Computed properties of K3Ga3S3Te2Se (P31m)

K3Ga3S3Te2Se was modelled from InGaSSe (P3m1) by replacing 66.7% of the Se by Te in an ordered pattern, then replacing In by Tl, then replacing Tl by K.

How was it computed?
r2SCAN+D3(BJ): meta-GGA DFT (our DFT code), gave the structure
HSE06+D3(BJ): hybrid DFT (our DFT code), relaxed for itself

Computing times, on virtual CPUs of a shared AMD EPYC server
Method | k-points | One run
r2SCAN+D3(BJ) (our DFT code) | 5×5×4 | 99 s on 1 CPU
r2SCAN (our DFT code) | 5×5×4 | 64 s on 1 CPU
mTASK (VASP) | 5×5×4 | not given
HSEsol+SOC (our DFT code) | 3×3×2 | 6.3 min on 6 CPUs
HSE06+D3(BJ) (our DFT code) | 5×5×4 | 2 min on 6 CPUs
One run is the wall time to compute the 12-atom cell from scratch, at fixed geometry with those k-points, plus any analysis of its bands, orbitals and charges, which differs between methods.

The cell's proportions changed by 35% as it relaxed. A machine-learned potential finds that this structure, once disturbed, distorts and gains at least 361 meV per atom. The formation energy's elemental references include the S8 molecule. HSE06+D3(BJ) (our DFT code): In tests on layered crystals, this functional made a layer's own lattice about 1% too small, and put the layers about 3% too close. HSE06+D3(BJ) tends to make a metal's bands too wide and its moments too large, so a GGA is often nearer to measurement. The density of states is a broadened average over interpolated bands, and can be 20% or more from the value at the Fermi level itself.

What does the calculation predict?
Property | r2SCAN+D3(BJ) | HSE06+D3(BJ)
Formation energy (eV/atom) | −0.218 | −0.170
Volume per atom (Å³) | 28.27 | 26.59
Density of states within 0.4 eV of E_F (states/eV per atom) | 0.78 | 0.61
Highest phonon at Γ (cm⁻¹) | 315 | n/a

It has no band gap in r2SCAN+D3(BJ). It has none in HSE06+D3(BJ) either.

What is known of its stability?
At 0 K, r2SCAN+D3(BJ) finds it unstable, with imaginary vibration at the zone centre (down to 125i cm⁻¹).

Where are the atoms?
The crystal is trigonal (P31m). Its primitive cell in POSCAR format:
K3Ga3S3Te2Se
1.0
5.3926 -3.1134 0
-5.3926 -3.1134 0
0 0 -10.1035
S Ga Se Te K
3 3 1 2 3
Direct
0.9978 0.6667 0.5505
0.3355 0.3355 0.5505
0.6667 0.9978 0.5505
0.0031 0.0031 0.6603
0.3302 0.6667 0.6603
0.6667 0.3302 0.6603
0.6667 0.6667 0.2273
0 0.3333 0.2574
0.3333 0 0.2574
0.9988 0.9988 0.9905
0.3346 0.6667 0.9905
0.6667 0.3346 0.9905